Relaxed structures: W3MoS8

Shear strain was applied to W3MoS8 between [001] and [010]. The strain is the decrease of the right angle between them, in hundredths of a radian. Indices refer to the conventional cell of the ordered crystal (Imm2). On the hexagonal axes of the simpler crystal in which Mo and W aren't told apart, [001] is of the type <10-10> and [010] is of the type <0001>. Only the atoms relaxed in the strained cells.

W3MoS8 (Imm2), +1.5% shear strain between [001] and [010], relaxed in PBE+D3(BJ) (VASP):
{"group": "Cm", "cell": {"a": 24.753, "b": 3.153, "c": 5.461, "beta": 101.88}, "sites": [["Mo", "2a", 0.5, 0, 0.167], ["S", "2a", 0.0648, 0.5, 0.8936], ["S", "2a", 0.0648, 0, 0.3935], ["S", "2a", 0.185, 0, 0.8562], ["S", "2a", 0.185, 0.5, 0.3563], ["S", "2a", 0.315, 0, 0.9782], ["S", "2a", 0.315, 0.5, 0.4781], ["S", "2a", 0.4352, 0.5, 0.2721], ["S", "2a", 0.4352, 0, 0.7721], ["W", "2a", 0.25, 0.5, 0.0839], ["W", "2a", 0.25, 0, 0.5839], ["W", "2a", 0.5, 0.5, 0.6652]]}

W3MoS8 (Imm2), +3% shear strain between [001] and [010], relaxed in PBE+D3(BJ) (VASP):
{"group": "Cm", "cell": {"a": 24.675, "b": 3.153, "c": 5.462, "beta": 101.06}, "sites": [["Mo", "2a", 0.4999, 0, 0.1645], ["S", "2a", 0.0647, 0.5, 0.887], ["S", "2a", 0.0647, 0, 0.3869], ["S", "2a", 0.185, 0.5, 0.363], ["S", "2a", 0.185, 0, 0.8629], ["S", "2a", 0.3151, 0, 0.9766], ["S", "2a", 0.3151, 0.5, 0.4765], ["S", "2a", 0.4352, 0.5, 0.2737], ["S", "2a", 0.4352, 0, 0.7737], ["W", "2a", 0.25, 0.5, 0.0864], ["W", "2a", 0.2501, 0, 0.5864], ["W", "2a", 0.4999, 0.5, 0.6627]]}

W3MoS8 (Imm2), +4.5% shear strain between [001] and [010], relaxed in PBE+D3(BJ) (VASP):
{"group": "Cm", "cell": {"a": 24.598, "b": 3.153, "c": 5.462, "beta": 100.24}, "sites": [["Mo", "2a", 0.4998, 0, 0.1601], ["S", "2a", 0.0646, 0.5, 0.8784], ["S", "2a", 0.0646, 0, 0.3783], ["S", "2a", 0.1852, 0.5, 0.3716], ["S", "2a", 0.1852, 0, 0.8715], ["S", "2a", 0.3152, 0, 0.9768], ["S", "2a", 0.3152, 0.5, 0.4768], ["S", "2a", 0.435, 0.5, 0.2734], ["S", "2a", 0.435, 0, 0.7734], ["W", "2a", 0.2502, 0.5, 0.0908], ["W", "2a", 0.2502, 0, 0.5908], ["W", "2a", 0.4998, 0.5, 0.6582]]}
